RuBiPb (Fdd2)

RuBiPb was modelled from IrBi2 (C2/m) by replacing Ir by Ru, then relaxing it anew from a structure of space group Pnnm, then replacing 50% of the Bi by Pb in an ordered pattern.

Method
r2SCAN: meta-GGA DFT, gave the structure
HSE06: hybrid DFT, relaxed for itself
PBEsol: plane-wave DFT, relaxed for itself
PET-MAD-S 1.6: machine-learned potential, relaxed for itself

Computing times, on virtual CPUs of a shared AMD EPYC server
Method | k-points | One run
r2SCAN | 5×5×5 | 2.5 min on 1 CPU
PBEsol | 5×5×5 | 84 s on 1 CPU
r2SCAN+rVV10+SOC | 5×5×5 | 76 s on 4 CPUs
HSE06 | 5×5×5 | 72 s on 8 CPUs
HISS | 5×5×5 | 80 s on 8 CPUs
PET-MAD-S 1.6 | n/a | under 1 s on 1 CPU
PBEsol+DMFT (w2dynamics) | 6×6×6 | not given
One run is the wall time to compute the 12-atom cell from scratch, at fixed geometry with those k-points, plus any analysis of its bands, orbitals and charges, which differs between methods. DMFT's k-points and times are for primitive cells, which can have fewer atoms, and one run covers its bands and all the iterations of its loop.

HSE06 tends to make a metal's bands too wide and its moments too large, so a GGA is often nearer to measurement. The density of states is a broadened average over interpolated bands, and can be 20% or more from the value at the Fermi level itself.

Properties
Formation energy (eV/atom): r2SCAN gives 0.203, HSE06 gives 0.133, PBEsol gives 0.248, PET-MAD-S 1.6 gives 0.190
Volume per atom (Å³): r2SCAN gives 24.40, HSE06 gives 23.94, PBEsol gives 23.78, PET-MAD-S 1.6 gives 24.13
Bulk modulus (GPa): r2SCAN gives 80, PBEsol gives 84, PET-MAD-S 1.6 gives 81
Density of states within 0.4 eV of E_F (states/eV per atom): r2SCAN gives 0.66, HSE06 gives 0.46, PBEsol gives 0.72
Shear modulus (GPa): r2SCAN gives 37, PBEsol gives 35, PET-MAD-S 1.6 gives 40
Debye temperature from elasticity (K): r2SCAN gives 203, PBEsol gives 199, PET-MAD-S 1.6 gives 212

It has no band gap in r2SCAN. It has none in HSE06 or HISS either. Dynamical mean-field theory (PBEsol+DMFT in w2dynamics; U = 4.7 eV and J = 0.62 eV on Ru d) describes the paramagnet at 600 K. Such results depend on U and J. The paramagnet is a Fermi liquid. It has a mass enhancement of 1.1 and no large unscreened d moment.

Stability
At 0 K, PBEsol finds no imaginary vibration at the zone centre. In r2SCAN it is unstable against its elements.

Structure
{"space_group": "Fdd2 (No. 43)", "abc_angstrom": [13.045, 13.467, 6.666], "angles": [90, 90, 90], "sites": [["Ru", "8a", 0, 0, 0.2364], ["Ru", "8a", 0, 0, 0.7637], ["Pb", "16b", 0.1419, 0.0783, 0.4994], ["Bi", "16b", 0.1539, 0.0677, 0.0005]]}